Relaxed structures: KLaZrTiO6

Hydrostatic pressure was applied to KLaZrTiO6. The atoms and the lattice relaxed at each pressure.

KLaZrTiO6 (P2/m), at 1.5 GPa, relaxed in PBE (Quantum ESPRESSO):
{"group": "P2/m", "cell": {"a": 5.598, "b": 4.057, "c": 5.789, "beta": 90.35}, "sites": [["K", "1g", 0.5, 0, 0.5], ["La", "1a", 0, 0, 0], ["O", "1c", 0, 0, 0.5], ["O", "1d", 0.5, 0, 0], ["O", "2n", 0.2119, 0.5, 0.1986], ["O", "2n", 0.2726, 0.5, 0.7461], ["Ti", "1e", 0.5, 0.5, 0], ["Zr", "1f", 0, 0.5, 0.5]]}

KLaZrTiO6 (P2/m), at 3 GPa, relaxed in PBE (Quantum ESPRESSO):
{"group": "P2/m", "cell": {"a": 5.578, "b": 4.049, "c": 5.769, "beta": 90.3}, "sites": [["K", "1g", 0.5, 0, 0.5], ["La", "1a", 0, 0, 0], ["O", "1c", 0, 0, 0.5], ["O", "1d", 0.5, 0, 0], ["O", "2n", 0.2109, 0.5, 0.1976], ["O", "2n", 0.274, 0.5, 0.7447], ["Ti", "1e", 0.5, 0.5, 0], ["Zr", "1f", 0, 0.5, 0.5]]}

KLaZrTiO6 (P2/m), at 4.5 GPa, relaxed in PBE (Quantum ESPRESSO):
{"group": "P2/m", "cell": {"a": 5.559, "b": 4.041, "c": 5.751, "beta": 90.25}, "sites": [["K", "1g", 0.5, 0, 0.5], ["La", "1a", 0, 0, 0], ["O", "1c", 0, 0, 0.5], ["O", "1d", 0.5, 0, 0], ["O", "2n", 0.2099, 0.5, 0.1967], ["O", "2n", 0.2754, 0.5, 0.7435], ["Ti", "1e", 0.5, 0.5, 0], ["Zr", "1f", 0, 0.5, 0.5]]}

KLaZrTiO6 (P2/m), at 6 GPa, relaxed in PBE (Quantum ESPRESSO):
{"group": "P2/m", "cell": {"a": 5.541, "b": 4.033, "c": 5.732, "beta": 90.21}, "sites": [["K", "1g", 0.5, 0, 0.5], ["La", "1a", 0, 0, 0], ["O", "1c", 0, 0, 0.5], ["O", "1d", 0.5, 0, 0], ["O", "2n", 0.209, 0.5, 0.1957], ["O", "2n", 0.2768, 0.5, 0.7422], ["Ti", "1e", 0.5, 0.5, 0], ["Zr", "1f", 0, 0.5, 0.5]]}
